Relaxed structures: Ta3NbN4

Films of Ta3NbN4 with (100) faces were cut to different thicknesses. Each has the bulk's composition, and bare surfaces. Indices refer to the conventional cell of the ordered crystal (Imm2). On the hexagonal axes of the simpler crystal in which Nb and Ta aren't told apart, (100) is of the type {11-20}. The in-plane lattice was held at the bulk's, and all atoms relaxed.

Ta3NbN4 (Imm2), relaxed in PBEsol (VASP):
{"group": "Imm2", "cell": {"a": 2.928, "b": 11.477, "c": 5.072}, "sites": [["N", "4d", 0, 0.1254, 0.3315], ["N", "4d", 0, 0.3749, 0.3352], ["Nb", "2b", 0, 0.5, 0.9992], ["Ta", "2a", 0, 0, 0.0009], ["Ta", "4d", 0, 0.2505, 0]]}

The (100) surface of Ta3NbN4 (Imm2), 4.4 Å film, relaxed in PBEsol (VASP):
24
Lattice="11.4772 0 0 0 5.0716 0 0 0 15.9281" pbc="T T F"
Nb 0 2.605 6.567
Ta 2.854 2.667 6.588
Ta 5.739 2.669 6.59
Ta 8.623 2.667 6.588
N 1.426 4.122 6.64
N 4.295 4.13 6.624
N 7.182 4.13 6.624
N 10.051 4.122 6.64
N 1.44 1.655 7.964
N 4.297 1.696 7.964
N 7.18 1.696 7.964
N 10.037 1.655 7.964
Ta 0 5.038 7.964
Ta 2.871 5.057 7.964
Nb 5.739 5.07 7.964
Ta 8.607 5.057 7.964
Ta 2.854 2.667 9.34
Ta 5.739 2.669 9.338
Ta 8.623 2.667 9.34
N 1.426 4.122 9.288
N 4.295 4.13 9.304
N 7.182 4.13 9.304
N 10.051 4.122 9.288
Nb 0 2.605 9.362

The (100) surface of Ta3NbN4 (Imm2), 5.9 Å film, relaxed in PBEsol (VASP):
32
Lattice="11.4772 0 0 0 5.0716 0 0 0 17.3922" pbc="T T F"
Nb 0 2.636 6.585
Ta 2.863 2.66 6.608
Ta 5.739 2.658 6.611
Ta 8.614 2.66 6.608
N 1.437 4.113 6.665
N 4.302 4.109 6.657
N 7.175 4.109 6.657
N 10.04 4.113 6.665
Ta 0 0.002 7.928
Ta 2.875 0.004 7.928
Nb 5.739 0.002 7.936
Ta 8.602 0.004 7.928
N 1.44 1.675 7.918
N 4.299 1.697 7.929
N 7.178 1.697 7.929
N 10.037 1.675 7.918
Nb 0 2.538 9.456
Ta 2.864 2.539 9.464
Ta 5.739 2.538 9.464
Ta 8.613 2.539 9.464
N 1.44 4.233 9.463
N 4.298 4.211 9.474
N 7.179 4.211 9.474
N 10.037 4.233 9.463
N 1.437 1.573 10.735
N 4.301 1.577 10.727
N 7.176 1.577 10.727
N 10.041 1.573 10.735
Ta 0 0.122 10.781
Ta 2.875 0.124 10.784
Nb 5.739 0.1 10.807
Ta 8.602 0.124 10.784

The (100) surface of Ta3NbN4 (Imm2), 7.3 Å film, relaxed in PBEsol (VASP):
40
Lattice="11.4772 0 0 0 5.0716 0 0 0 18.8563" pbc="T T F"
Nb 0 2.624 6.577
Ta 2.865 2.65 6.593
Ta 8.612 2.65 6.593
Ta 5.739 2.652 6.597
N 1.435 4.104 6.671
N 4.3 4.105 6.655
N 7.178 4.105 6.655
N 10.042 4.104 6.671
Ta 2.874 0.001 7.936
Nb 5.739 0.005 7.933
Ta 8.603 0.001 7.936
N 1.438 1.667 7.939
N 4.3 1.696 7.943
N 7.177 1.696 7.943
N 10.039 1.667 7.939
Ta 0 5.067 7.943
Nb 0 2.533 9.428
Ta 2.862 2.546 9.428
Ta 8.616 2.546 9.428
Ta 5.739 2.556 9.428
N 1.443 4.265 9.428
N 4.296 4.255 9.428
N 7.182 4.255 9.428
N 10.035 4.265 9.428
Ta 2.874 0.001 10.92
Nb 5.739 0.005 10.923
Ta 8.603 0.001 10.92
N 1.438 1.667 10.917
N 4.3 1.696 10.913
N 7.177 1.696 10.913
N 10.039 1.667 10.917
Ta 0 5.067 10.913
N 1.435 4.104 12.186
N 4.3 4.105 12.201
N 7.178 4.105 12.201
N 10.042 4.104 12.186
Nb 0 2.624 12.28
Ta 2.865 2.65 12.263
Ta 8.612 2.65 12.263
Ta 5.739 2.652 12.26
